Relaxed structures: Ba2HfZrO6

In Ba2HfZrO6, every Ba atom was replaced by Mg, Ca or Sr. Each began in the structure of Ba2HfZrO6, and the atoms and the lattice relaxed within its symmetry.

Mg2HfZrO6 (P4/mmm), unstable to distortion according to a learned potential, relaxed in PBEsol (VASP):
{"group": "P4/mmm", "cell": {"a": 4.054, "c": 8.112}, "sites": [["Hf", "1c", 0.5, 0.5, 0], ["Mg", "2g", 0, 0, 0.2467], ["O", "2e", 0, 0.5, 0.5], ["O", "2f", 0, 0.5, 0], ["O", "2h", 0.5, 0.5, 0.2483], ["Zr", "1d", 0.5, 0.5, 0.5]]}

Ca2HfZrO6 (P4/mmm), unstable to distortion according to a learned potential, relaxed in PBEsol (VASP):
{"group": "P4/mmm", "cell": {"a": 4.081, "c": 8.165}, "sites": [["Ca", "2g", 0, 0, 0.248], ["Hf", "1c", 0.5, 0.5, 0], ["O", "2e", 0, 0.5, 0.5], ["O", "2f", 0, 0.5, 0], ["O", "2h", 0.5, 0.5, 0.2484], ["Zr", "1d", 0.5, 0.5, 0.5]]}

Sr2HfZrO6 (P4/mmm), unstable to distortion according to a learned potential, relaxed in PBEsol (VASP):
{"group": "P4/mmm", "cell": {"a": 4.114, "c": 8.231}, "sites": [["Hf", "1c", 0.5, 0.5, 0], ["O", "2e", 0, 0.5, 0.5], ["O", "2f", 0, 0.5, 0], ["O", "2h", 0.5, 0.5, 0.2484], ["Sr", "2g", 0, 0, 0.2485], ["Zr", "1d", 0.5, 0.5, 0.5]]}

Sr2HfZrO6 (P4/mmm), held on the lattice of Ba2HfZrO6, relaxed in PBEsol (VASP):
{"group": "P4/mmm", "cell": {"a": 4.165, "c": 8.331}, "sites": [["Hf", "1c", 0.5, 0.5, 0], ["O", "2e", 0, 0.5, 0.5], ["O", "2f", 0, 0.5, 0], ["O", "2h", 0.5, 0.5, 0.2482], ["Sr", "2g", 0, 0, 0.2483], ["Zr", "1d", 0.5, 0.5, 0.5]]}

Sr2HfZrO6 (P4/mmm), held on the lattice of Ba2HfZrO6, relaxed in r2SCAN (our DFT code):
{"group": "P4/mmm", "cell": {"a": 4.191, "c": 8.383}, "sites": [["Hf", "1c", 0.5, 0.5, 0], ["O", "2e", 0, 0.5, 0.5], ["O", "2f", 0, 0.5, 0], ["O", "2h", 0.5, 0.5, 0.2486], ["Sr", "2g", 0, 0, 0.2487], ["Zr", "1d", 0.5, 0.5, 0.5]]}
